Relaxed structures: In2Ga6TeSe7

Shear strain was applied to In2Ga6TeSe7 between [1-100] and [0001]. The strain is the decrease of the right angle between them, in hundredths of a radian. Indices refer to the conventional cell of the ordered crystal (P3m1). Only the atoms relaxed in the strained cells.

In2Ga6TeSe7 (P3m1), +1.8% shear strain between [1-100] and [0001], relaxed in PBE+D3(BJ) (VASP):
{"group": "Cm", "cell": {"a": 6.709, "b": 3.874, "c": 32.406, "beta": 91.03}, "sites": [["Ga", "2a", 0.0003, 0, 0.5308], ["Ga", "2a", 0.0011, 0, 0.0482], ["Ga", "2a", 0.1655, 0.5, 0.2129], ["Ga", "2a", 0.1707, 0.5, 0.2885], ["Ga", "2a", 0.3363, 0, 0.7944], ["Ga", "2a", 0.4969, 0.5, 0.4556], ["In", "2a", 0.3322, 0, 0.7136], ["In", "2a", 0.4972, 0.5, 0.9673], ["Se", "2a", 0.0058, 0, 0.8296], ["Se", "2a", 0.0069, 0, 0.3233], ["Se", "2a", 0.1605, 0.5, 0.4205], ["Se", "2a", 0.327, 0, 0.9248], ["Se", "2a", 0.3374, 0, 0.0833], ["Se", "2a", 0.4954, 0.5, 0.671], ["Se", "2a", 0.4961, 0.5, 0.1779], ["Te", "2a", 0.1705, 0.5, 0.5732]]}

In2Ga6TeSe7 (P3m1), +3.6% shear strain between [1-100] and [0001], relaxed in PBE+D3(BJ) (VASP):
{"group": "Cm", "cell": {"a": 6.71, "b": 3.874, "c": 32.41, "beta": 92.06}, "sites": [["Ga", "2a", 0.0155, 0, 0.048], ["Ga", "2a", 0.172, 0.5, 0.2127], ["Ga", "2a", 0.1812, 0.5, 0.2883], ["Ga", "2a", 0.3381, 0, 0.7944], ["Ga", "2a", 0.4745, 0.5, 0.456], ["Ga", "2a", 0.4836, 0.5, 0.5312], ["In", "2a", 0.0072, 0, 0.9671], ["In", "2a", 0.3283, 0, 0.7135], ["Se", "2a", 0.0106, 0, 0.8295], ["Se", "2a", 0.0206, 0, 0.3232], ["Se", "2a", 0.1351, 0.5, 0.4209], ["Se", "2a", 0.3333, 0, 0.9246], ["Se", "2a", 0.3548, 0, 0.0831], ["Se", "2a", 0.4879, 0.5, 0.671], ["Se", "2a", 0.4998, 0.5, 0.1778], ["Te", "2a", 0.1575, 0.5, 0.5736]]}

In2Ga6TeSe7 (P3m1), +5.4% shear strain between [1-100] and [0001], relaxed in PBE+D3(BJ) (VASP):
{"group": "Cm", "cell": {"a": 6.712, "b": 3.874, "c": 32.417, "beta": 93.09}, "sites": [["Ga", "2a", 0.0595, 0, 0.0489], ["Ga", "2a", 0.2815, 0.5, 0.2147], ["Ga", "2a", 0.3019, 0, 0.7938], ["Ga", "2a", 0.3025, 0.5, 0.2904], ["Ga", "2a", 0.3597, 0.5, 0.4537], ["Ga", "2a", 0.3808, 0.5, 0.5291], ["In", "2a", 0.0359, 0, 0.9679], ["In", "2a", 0.2793, 0, 0.7128], ["Se", "2a", 0.0169, 0.5, 0.4187], ["Se", "2a", 0.1054, 0, 0.1797], ["Se", "2a", 0.1453, 0, 0.3252], ["Se", "2a", 0.358, 0, 0.9253], ["Se", "2a", 0.4021, 0, 0.0841], ["Se", "2a", 0.4347, 0.5, 0.6702], ["Se", "2a", 0.4779, 0.5, 0.829], ["Te", "2a", 0.0587, 0.5, 0.5715]]}
